Relaxed structures: HfWVC3

Hydrostatic pressure was applied to HfWVC3. The atoms and the lattice relaxed at each pressure.

HfWVC3 (P-3m1), relaxed in PBE:
{"group": "P-3m1", "cell": {"a": 3.108, "c": 15.234}, "sites": [["C", "1a", 0, 0, 0], ["C", "1b", 0, 0, 0.5], ["C", "2d", "1/3", "2/3", 0.3341], ["C", "2d", "1/3", "2/3", 0.8478], ["Hf", "2c", 0, 0, 0.2419], ["V", "2d", "1/3", "2/3", 0.0736], ["W", "2d", "1/3", "2/3", 0.5844]]}

HfWVC3 (P-3m1), at 5 GPa, relaxed in PBE:
{"group": "P-3m1", "cell": {"a": 3.091, "c": 15.154}, "sites": [["C", "1a", 0, 0, 0], ["C", "1b", 0, 0, 0.5], ["C", "2d", "1/3", "2/3", 0.3338], ["C", "2d", "1/3", "2/3", 0.8481], ["Hf", "2c", 0, 0, 0.2418], ["V", "2d", "1/3", "2/3", 0.0735], ["W", "2d", "1/3", "2/3", 0.5845]]}

HfWVC3 (P-3m1), at 10 GPa, relaxed in PBE:
{"group": "P-3m1", "cell": {"a": 3.075, "c": 15.077}, "sites": [["C", "1a", 0, 0, 0], ["C", "1b", 0, 0, 0.5], ["C", "2d", "1/3", "2/3", 0.3336], ["C", "2d", "1/3", "2/3", 0.8484], ["Hf", "2c", 0, 0, 0.2416], ["V", "2d", "1/3", "2/3", 0.0735], ["W", "2d", "1/3", "2/3", 0.5846]]}

HfWVC3 (P-3m1), at 15 GPa, relaxed in PBE:
{"group": "P-3m1", "cell": {"a": 3.06, "c": 15.006}, "sites": [["C", "1a", 0, 0, 0], ["C", "1b", 0, 0, 0.5], ["C", "2d", "1/3", "2/3", 0.3333], ["C", "2d", "1/3", "2/3", 0.8487], ["Hf", "2c", 0, 0, 0.2414], ["V", "2d", "1/3", "2/3", 0.0735], ["W", "2d", "1/3", "2/3", 0.5848]]}
